Hexagonal CeYIr6B4 from first principles

CeYIr6B4 was modelled from CeYCo6B4 (P6/mmm; itself made from YCo3B2 by substitution) by replacing Co by Ir.

We optimised the atoms and lattice with plane-wave PBEsol, keeping the symmetry. We then ran r2SCAN on the result. For comparison we relaxed it with the machine-learned potential MACE-MPA-0.

Computing times, on virtual CPUs of a shared Intel Xeon (Granite Rapids) server
Method | k-points | One run
PBEsol | 7×7×5 | 94 s on 2 CPUs
r2SCAN | 7×7×5 | 2.2 min on 2 CPUs
MACE-MPA-0 | n/a | under 1 s on 1 CPU
One run is the wall time to compute the 12-atom cell from scratch, at fixed geometry with those k-points, plus any analysis of its bands, orbitals and charges, which differs between methods.

The density of states is a broadened average over interpolated bands, and can be 20% or more from the value at the Fermi level itself. The spins were started parallel, and another order may lie lower.

The crystal is hexagonal (P6/mmm). Its primitive cell in extended XYZ format, in Å:
12
Lattice="2.6982 -4.6734 0 2.6982 4.6734 0 0 0 6.3296" pbc="T T T"
B 2.698 1.558 0
B 2.698 -1.558 0
B 2.698 1.558 3.165
B 2.698 -1.558 3.165
Ir 1.349 -2.337 1.575
Ir 2.698 0 1.575
Ir 1.349 2.337 1.575
Ir 1.349 -2.337 4.754
Ir 2.698 0 4.754
Ir 1.349 2.337 4.754
Y 0 0 0
Ce 0 0 3.165

Formation energy (eV/atom): PBEsol gives −0.678, MACE-MPA-0 gives −0.684
Spin moment per atom (μB): PBEsol gives 0.01, r2SCAN gives 0.04
Volume per atom (Å³): PBEsol gives 13.30, MACE-MPA-0 gives 13.59
Bulk modulus (GPa): MACE-MPA-0 gives 247
Density of states within 0.4 eV of E_F (states/eV per atom): PBEsol gives 0.65, r2SCAN gives 0.43

It has no band gap in PBEsol, and the states at the Fermi level are mainly Ir d and Ce f.

At 0 K, MACE-MPA-0 finds no imaginary vibration at the zone centre.